Mn2NiCd (P4/mmm)

This crystal was built from Mn2NiAg (P4/mmm; itself made from NiZn by substitution) by replacing Ag by Cd.

PBE: plane-wave DFT (Quantum ESPRESSO), gave the structure
PET-OMat-S: machine-learned potential, relaxed for itself
LDA: plane-wave DFT (VASP), relaxed for itself

Computing times, on virtual CPUs of a shared server
Method | k-points | One run
PBE (Quantum ESPRESSO) | 13×13×5 | 73 s on 6 CPUs
LDA (VASP) | 13×13×5 | not given
PET-OMat-S | n/a | under 1 s on 1 CPU
One run is the wall time to compute the 4-atom cell from scratch, at fixed geometry with those k-points, plus any analysis of its bands, orbitals and charges, which differs between methods.

The density of states is a broadened average over interpolated bands, and can be 20% or more from the value at the Fermi level itself. The formation energy's elemental references include antiferromagnetic fcc Mn. The Fermi velocity is from interpolated bands, which at times puts it 10 to 20% too low. Bulk Mn2NiCd was computed with parallel spins. At its relaxed geometry under PBE, one antiparallel start ends about 30 meV per magnetic atom higher, and no other order was tried.

data_Mn2NiCd
_symmetry_space_group_name_H-M 'P4/mmm'
_symmetry_Int_Tables_number 123
_cell_length_a 2.962
_cell_length_b 2.962
_cell_length_c 6.896
_cell_angle_alpha 90
_cell_angle_beta 90
_cell_angle_gamma 90
loop_
_atom_site_label
_atom_site_fract_x
_atom_site_fract_y
_atom_site_fract_z
Mn1 0.5 0.5 0.2083
Ni1 0 0 0
Cd1 0 0 0.5

Property | PBE | PET-OMat-S | LDA
Formation energy (eV/atom) | 0.123 | 0.116 | 0.387
Spin moment per atom (μB) | 2.06 | n/a | 1.81
Volume per atom (Å³) | 15.13 | 14.86 | 13.44
Bulk modulus (GPa) | n/a | 95 | n/a
Density of states at E_F (states/eV per atom) | 0.74 | n/a | 0.94
Mean Fermi velocity (10⁵ m/s) | 3.7 | n/a | 2.9

It has no band gap in PBE, and the states at the Fermi level are mainly Mn d and Ni d.

At 0 K, PET-OMat-S finds no imaginary vibration in a supercell of 16 atoms. In PBE it is unstable against its elements.